Cubic KLaHfScO6 from first principles

KLaHfScO6 was built from KLaHfFeO6 (F-43m) by replacing Fe by Sc.

Method
Structure relaxed by PBEsol in the program VASP. Relaxed separately: the machine-learned potential MACE-MPA-0.

Computing times, on virtual CPUs of a shared server
Method | k-points | One run
PBEsol (VASP) | 8×8×8 | 4 min on 1 CPU
MACE-MPA-0 | n/a | under 1 s on 1 CPU
One run is the wall time to compute the 10-atom cell from scratch, at fixed geometry with those k-points, plus any analysis of its bands, orbitals and charges, which differs between methods.

A machine-learned potential finds that this structure, once disturbed, distorts and gains at least 84 meV per atom. The density of states is a broadened average over interpolated bands, and can be 20% or more from the value at the Fermi level itself.

Structure
{"space_group": "F-43m (No. 216)", "abc_angstrom": [8.166, 8.166, 8.166], "angles": [90, 90, 90], "sites": [["O", "24f", 0, 0, 0.2508], ["K", "4d", 0.25, 0.25, 0.75], ["Sc", "4a", 0, 0, 0], ["La", "4c", 0.25, 0.25, 0.25], ["Hf", "4b", 0, 0, 0.5]]}

Stability
At 0 K, MACE-MPA-0 finds it unstable, with imaginary vibration at the zone centre (down to 229i cm⁻¹).

Properties
Property | PBEsol | MACE-MPA-0
Formation energy (eV/atom) | −3.009 | n/a
Volume per atom (Å³) | 13.62 | 14.11
Density of states at E_F (states/eV per atom) | 0.62 | n/a

It has no band gap in PBEsol, and the states at the Fermi level are mainly O p.